Relaxed structures: KNbO3

Biaxial strain was applied to KNbO3 in the (0001) plane. Positive strain is tensile. The atoms and the rest of the lattice relaxed, so that the only stress is the imposed one.

KNbO3 (R3m), -0.8% biaxial strain in the (0001) plane, relaxed in PBE (VASP):
{"group": "R3m", "cell": {"a": 5.689, "c": 7.087}, "sites": [["K", "3a", 0, 0, 0.5032], ["Nb", "3a", 0, 0, 0.9903], ["O", "9b", 0.0023, 0.5012, 0.521]]}

KNbO3 (R3m), -0.8% biaxial strain in the (0001) plane, relaxed in LDA (SIESTA):
{"group": "R3m", "cell": {"a": 5.56, "c": 6.911}, "sites": [["K", "3a", 0, 0, 0.5075], ["Nb", "3a", 0, 0, 0.0012], ["O", "9b", 0.1674, 0.3349, 0.8492]]}

KNbO3 (R3m), +0.8% biaxial strain in the (0001) plane, relaxed in PBE (VASP):
{"group": "R3m", "cell": {"a": 5.781, "c": 7.035}, "sites": [["K", "3a", 0, 0, 0.4977], ["Nb", "3a", 0, 0, 0.0116], ["O", "9b", 0.1693, 0.3386, 0.8115]]}

KNbO3 (R3m), +0.8% biaxial strain in the (0001) plane, relaxed in LDA (SIESTA):
{"group": "R3m", "cell": {"a": 5.65, "c": 6.826}, "sites": [["K", "3a", 0, 0, 0.4929], ["Nb", "3a", 0, 0, 0.9999], ["O", "9b", 0.0003, 0.5002, 0.4836]]}

KNbO3 (R3m), +1.6% biaxial strain in the (0001) plane, relaxed in PBE (VASP):
{"group": "R3m", "cell": {"a": 5.827, "c": 7.015}, "sites": [["K", "3a", 0, 0, 0.4982], ["Nb", "3a", 0, 0, 0.0126], ["O", "9b", 0.1701, 0.3402, 0.811]]}

KNbO3 (R3m), +1.6% biaxial strain in the (0001) plane, relaxed in r2SCAN (VASP):
{"group": "R3m", "cell": {"a": 5.772, "c": 6.931}, "sites": [["K", "3a", 0, 0, 0.4968], ["Nb", "3a", 0, 0, 0.0102], ["O", "9b", 0.1692, 0.3384, 0.8122]]}

KNbO3 (R3m), +1.6% biaxial strain in the (0001) plane, relaxed in LDA (SIESTA):
{"group": "R3m", "cell": {"a": 5.694, "c": 6.788}, "sites": [["K", "3a", 0, 0, 0.4936], ["Nb", "3a", 0, 0, 0.0015], ["O", "9b", 0.1669, 0.3339, 0.8162]]}

KNbO3 (R3m), +1.6% biaxial strain in the (0001) plane, other dimensions held, relaxed in PBE (VASP):
{"group": "R3m", "cell": {"a": 5.827, "c": 7.06}, "sites": [["K", "3a", 0, 0, 0.4987], ["Nb", "3a", 0, 0, 0.0132], ["O", "9b", 0.1702, 0.3404, 0.8106]]}

KNbO3 (R3m), +1.6% biaxial strain in the (0001) plane, other dimensions held, relaxed in LDA (SIESTA):
{"group": "R3m", "cell": {"a": 5.694, "c": 6.869}, "sites": [["K", "3a", 0, 0, 0.4946], ["Nb", "3a", 0, 0, 0.0032], ["O", "9b", 0.1672, 0.3344, 0.8153]]}
